Hexagonal Sr7Mg from first principles

This crystal was derived from Sr (P63/mmc) by replacing 12.5% of the Sr by Mg in an ordered pattern.

VASP relaxed the cell in r2SCAN, with PBE PAW potentials (Mg, Sr_sv), a 450 eV cutoff, Gaussian smearing of 0.1 eV. A copy was also relaxed with PBE (GPAW) and the machine-learned potential PET-OMat-S.

Computing times, on virtual CPUs of a shared server
Method | k-points | One run
r2SCAN (VASP) | 5×5×5 | not given
PBE (GPAW) | 5×5×5 | 2.5 min on 4 CPUs
PET-OMat-S | n/a | under 1 s on 1 CPU
One run is the wall time to compute the 8-atom cell from scratch, at fixed geometry with those k-points, plus any analysis of its bands, orbitals and charges, which differs between methods.

In a related crystal, the density of states within 0.4 eV of E_F still moved on a denser k-mesh. The density of states is a broadened average over interpolated bands, and can be 20% or more from the value at the Fermi level itself.

The crystal is hexagonal (P-6m2). Its primitive cell in POSCAR format:
Sr7Mg
1.0
0 0 6.7737
8.3756 0 0
-4.1878 7.2535 0
Mg Sr
1 7
Direct
0.25 0.1667 0.3333
0.25 0.1662 0.8331
0.25 0.6669 0.3338
0.25 0.6669 0.8331
0.75 0.3288 0.1712
0.75 0.3288 0.6577
0.75 0.8423 0.1712
0.75 0.8333 0.6667

Method | Formation energy (eV/atom) | Volume per atom (Å³) | Bulk modulus (GPa) | Density of states within 0.4 eV of E_F (states/eV per atom)
r2SCAN | 0.054 | 51.44 | n/a | 1.19
PBE | 0.040 | 50.38 | n/a | 1.26
PET-OMat-S | 0.047 | 50.00 | 12 | n/a

It has no band gap in r2SCAN, and the states at the Fermi level are mainly Sr d and Sr p. Local-orbital LDA in the program SIESTA disagrees on the volume per atom, giving 42.84 Å³.

At 0 K, local-orbital LDA in the program SIESTA finds almost no stiffness against one strain. In r2SCAN it is unstable against its elements.